MgGeO2 (Pm)

MgGeO2 was derived from MgSnO2 (Pm; itself made from SnO by substitution) by replacing Sn by Ge.

How was it computed?
VASP relaxed the cell in rev-vdW-DF2, with PBE PAW potentials (O, Mg, Ge_d), a 520 eV cutoff, Gaussian smearing of 0.1 eV. That geometry also served for r2SCAN (VASP).

Computing times, on virtual CPUs of a shared server
Method | k-points | One run
rev-vdW-DF2 (VASP) | 5×11×6 | 3.5 min on 1 CPU
r2SCAN (VASP) | 5×11×6 | 6.9 min on 1 CPU
One run is the wall time to compute the 8-atom cell from scratch, at fixed geometry with those k-points, plus any analysis of its bands, orbitals and charges, which differs between methods.

What does the calculation predict?
Property | Method and value
Band gap (eV) | rev-vdW-DF2 gives 2.03, r2SCAN gives 2.45
Formation energy (eV/atom) | rev-vdW-DF2 gives −1.922
Volume per atom (Å³) | rev-vdW-DF2 gives 14.57
Harmonic-mean electron mass (m_e) | rev-vdW-DF2 gives 0.394, r2SCAN gives 0.400

In rev-vdW-DF2 the gap is indirect; the valence edge is mainly O p.

Where are the atoms?
The crystal is monoclinic (Pm). Its primitive cell in POSCAR format:
MgGeO2
1.0
6.7102 0 1.229
0 3.1827 0
-0.7651 0 5.3179
O Mg Ge
4 2 2
Direct
0.9468 0 0.8906
0.259 0.5 0.0097
0.2502 0 0.4402
0.5974 0.5 0.6045
0.3127 0.5 0.6373
0.7407 0 0.6451
0.4165 0 0.1634
0.9766 0.5 0.1092

Ge has 3 O at 1.84 to 2.11 Å.